Relaxed structures: AgCuI2

One point defect at a time was put into AgCuI2: I vacancy (next to 1 Ag and 3 Cu); Cu-on-Ag antisite. The perfect cell has 36 atoms. Its lattice was held, and the atoms relaxed.

AgCuI2 (P3m1), relaxed in PBEsol:
{"group": "P3m1", "cell": {"a": 4.32, "c": 7.311}, "sites": [["Ag", "1a", 0, 0, 0.1403], ["Cu", "1b", "1/3", "2/3", 0.6206], ["I", "1a", 0, 0, 0.5156], ["I", "1b", "1/3", "2/3", 0.9735]]}

A neutral I vacancy (next to 1 Ag and 3 Cu) in AgCuI2 (P3m1), 36-atom cell, relaxed in PBEsol:
{"group": "R3m", "cell": {"a": 12.96, "c": 21.934}, "sites": [["Ag", "3a", 0, 0, 0.3831], ["Ag", "3a", 0, 0, 0.6449], ["Ag", "3a", 0, 0, 0.9679], ["Ag", "18c", 0.0148, 0.3438, 0.6147], ["Cu", "9b", 0.105, 0.21, 0.4481], ["Cu", "9b", 0.1079, 0.2159, 0.7952], ["Cu", "9b", 0.215, 0.43, 0.1], ["I", "3a", 0, 0, 0.5201], ["I", "3a", 0, 0, 0.8378], ["I", "9b", 0.0988, 0.5494, 0.6828], ["I", "9b", 0.1016, 0.5508, 0.3456], ["I", "9b", 0.1051, 0.5525, 0.9946], ["I", "18c", 0.0022, 0.3409, 0.158]]}

A neutral Cu-on-Ag antisite in AgCuI2 (P3m1), 36-atom cell, relaxed in PBEsol:
{"group": "R3m", "cell": {"a": 12.96, "c": 21.934}, "sites": [["Ag", "3a", 0, 0, 0.6189], ["Ag", "3a", 0, 0, 0.9527], ["Ag", "18c", 0.002, 0.3335, 0.9536], ["Cu", "3a", 0, 0, 0.2913], ["Cu", "9b", 0.1091, 0.2183, 0.1296], ["Cu", "9b", 0.1105, 0.221, 0.456], ["Cu", "9b", 0.1109, 0.5554, 0.4592], ["I", "3a", 0, 0, 0.1724], ["I", "3a", 0, 0, 0.4936], ["I", "3a", 0, 0, 0.8278], ["I", "9b", 0.1055, 0.2111, 0.3378], ["I", "9b", 0.1102, 0.2203, 0.0113], ["I", "9b", 0.1107, 0.5554, 0.3413], ["I", "18c", 0.0002, 0.3347, 0.161]]}
